Relaxed structures: YB6

Films of YB6 with (110) faces were cut to different thicknesses. Each has the bulk's composition, and bare surfaces. The in-plane lattice was held at the bulk's, and all atoms relaxed.

The (110) surface of YB6 (Pm-3m), 5.8 Å film, relaxed in r2SCAN:
14
Lattice="4.089 0 0 0 5.7827 0 0 0 17.6173" pbc="T T F"
B 2.044 0.88 6.497
B 2.044 4.903 6.497
B 0.815 0 7.321
B 3.274 0 7.321
Y 0 2.891 7.346
B 2.044 0.834 8.259
B 2.044 4.949 8.259
B 2.044 2.057 9.359
B 2.044 3.725 9.359
Y 0 0 10.271
B 0.815 2.891 10.297
B 3.274 2.891 10.297
B 2.044 2.012 11.12
B 2.044 3.771 11.12

The (110) surface of YB6 (Pm-3m), 5.8 Å film, relaxed in PBEsol:
14
Lattice="4.0752 0 0 0 5.7632 0 0 0 17.6173" pbc="T T F"
B 2.038 0.882 6.501
B 2.038 4.882 6.501
B 0.812 0 7.318
B 3.264 0 7.318
Y 0 2.882 7.501
B 2.038 0.842 8.248
B 2.038 4.921 8.248
B 2.038 2.04 9.369
B 2.038 3.724 9.369
Y 0 0 10.116
B 0.812 2.882 10.299
B 3.264 2.882 10.299
B 2.038 2 11.116
B 2.038 3.763 11.116

The (110) surface of YB6 (Pm-3m), 8.6 Å film, relaxed in r2SCAN:
21
Lattice="4.089 0 0 0 5.7827 0 0 0 20.4989" pbc="T T F"
B 2.044 0.879 6.496
B 2.044 4.903 6.496
B 0.815 0 7.311
B 3.274 0 7.311
Y 0 2.891 7.343
B 2.044 0.837 8.26
B 2.044 4.945 8.26
B 2.044 2.026 9.378
B 2.044 3.757 9.378
Y 0 0 10.249
B 0.815 2.891 10.249
B 3.274 2.891 10.249
B 2.044 2.026 11.121
B 2.044 3.757 11.121
B 2.044 0.837 12.239
B 2.044 4.945 12.239
B 0.815 0 13.188
B 3.274 0 13.188
Y 0 2.891 13.156
B 2.044 0.879 14.002
B 2.044 4.903 14.002

The (110) surface of YB6 (Pm-3m), 8.6 Å film, relaxed in PBEsol:
21
Lattice="4.0752 0 0 0 5.7632 0 0 0 20.4989" pbc="T T F"
B 2.038 0.875 6.497
B 2.038 4.888 6.497
B 0.811 0 7.321
B 3.264 0 7.321
Y 0 2.882 7.474
B 2.038 0.841 8.254
B 2.038 4.923 8.254
B 2.038 2.012 9.382
B 2.038 3.751 9.382
Y 0 0 10.249
B 0.812 2.882 10.249
B 3.264 2.882 10.249
B 2.038 2.012 11.117
B 2.038 3.751 11.117
B 2.038 0.841 12.245
B 2.038 4.923 12.245
Y 0 2.882 13.025
B 0.811 0 13.178
B 3.264 0 13.178
B 2.038 0.875 14.002
B 2.038 4.888 14.002

The (110) surface of YB6 (Pm-3m), 11.5 Å film, relaxed in r2SCAN:
28
Lattice="4.089 0 0 0 5.7827 0 0 0 23.3805" pbc="T T F"
B 2.044 0.887 6.487
B 2.044 4.895 6.487
Y 0 2.891 7.217
B 0.817 0 7.309
B 3.272 0 7.309
B 2.044 0.838 8.256
B 2.044 4.945 8.256
B 2.044 2.025 9.375
B 2.044 3.758 9.375
Y 0 0 10.213
B 0.815 2.891 10.241
B 3.274 2.891 10.241
B 2.044 2.023 11.116
B 2.044 3.759 11.116
B 2.044 0.868 12.264
B 2.044 4.915 12.264
B 0.815 0 13.139
B 3.274 0 13.139
Y 0 2.891 13.168
B 2.044 0.866 14.005
B 2.044 4.916 14.005
B 2.044 2.053 15.124
B 2.044 3.729 15.124
B 0.817 2.891 16.072
B 3.272 2.891 16.072
Y 0 0 16.163
B 2.044 2.004 16.893
B 2.044 3.779 16.893

The (110) surface of YB6 (Pm-3m), 11.5 Å film, relaxed in PBEsol:
28
Lattice="4.0752 0 0 0 5.7632 0 0 0 23.3805" pbc="T T F"
B 2.038 0.88 6.506
B 2.038 4.883 6.506
B 0.812 0 7.335
B 3.263 0 7.335
Y 0 2.882 7.407
B 2.038 0.841 8.264
B 2.038 4.922 8.264
B 2.038 2.017 9.384
B 2.038 3.747 9.384
Y 0 0 10.225
B 0.811 2.882 10.25
B 3.264 2.882 10.25
B 2.038 2.014 11.118
B 2.038 3.749 11.118
B 2.038 0.868 12.262
B 2.038 4.895 12.262
B 0.811 0 13.131
B 3.264 0 13.131
Y 0 2.882 13.156
B 2.038 0.865 13.997
B 2.038 4.898 13.997
B 2.038 2.041 15.117
B 2.038 3.722 15.117
Y 0 0 15.974
B 0.812 2.882 16.045
B 3.263 2.882 16.045
B 2.038 2.001 16.875
B 2.038 3.762 16.875

The (110) surface of YB6 (Pm-3m), 14.4 Å film, relaxed in r2SCAN:
35
Lattice="4.089 0 0 0 5.7827 0 0 0 26.2622" pbc="T T F"
B 2.044 0.893 6.474
B 2.044 4.89 6.474
Y 0 2.891 7.201
B 0.818 0 7.29
B 3.271 0 7.29
B 2.044 0.841 8.242
B 2.044 4.942 8.242
B 2.044 2.025 9.366
B 2.044 3.758 9.366
Y 0 0 10.124
B 0.815 2.891 10.236
B 3.274 2.891 10.236
B 2.044 2.02 11.108
B 2.044 3.763 11.108
B 2.044 0.867 12.261
B 2.044 4.915 12.261
B 0.814 0 13.131
B 3.275 0 13.131
Y 0 2.891 13.131
B 2.044 0.867 14.001
B 2.044 4.915 14.001
B 2.044 2.02 15.155
B 2.044 3.763 15.155
B 0.815 2.891 16.026
B 3.274 2.891 16.026
Y 0 0 16.139
B 2.044 2.025 16.896
B 2.044 3.758 16.896
B 2.044 0.841 18.02
B 2.044 4.942 18.02
B 0.818 0 18.973
B 3.271 0 18.973
Y 0 2.891 19.061
B 2.044 0.893 19.788
B 2.044 4.89 19.788

The (110) surface of YB6 (Pm-3m), 14.4 Å film, relaxed in PBEsol:
35
Lattice="4.0752 0 0 0 5.7632 0 0 0 26.2622" pbc="T T F"
B 2.038 0.884 6.492
B 2.038 4.879 6.492
B 0.813 0 7.314
B 3.262 0 7.314
Y 0 2.882 7.412
B 2.038 0.845 8.247
B 2.038 4.918 8.247
B 2.038 2.015 9.377
B 2.038 3.748 9.377
Y 0 0 10.114
B 0.811 2.882 10.247
B 3.264 2.882 10.247
B 2.038 2.011 11.113
B 2.038 3.752 11.113
B 2.038 0.865 12.263
B 2.038 4.898 12.263
B 0.811 0 13.131
B 3.264 0 13.131
Y 0 2.882 13.131
B 2.038 0.865 13.999
B 2.038 4.898 13.999
B 2.038 2.011 15.149
B 2.038 3.752 15.149
B 0.811 2.882 16.015
B 3.264 2.882 16.015
Y 0 0 16.148
B 2.038 2.015 16.885
B 2.038 3.748 16.885
B 2.038 0.845 18.015
B 2.038 4.918 18.015
B 0.813 0 18.948
B 3.262 0 18.948
Y 0 2.882 18.85
B 2.038 0.884 19.77
B 2.038 4.879 19.77
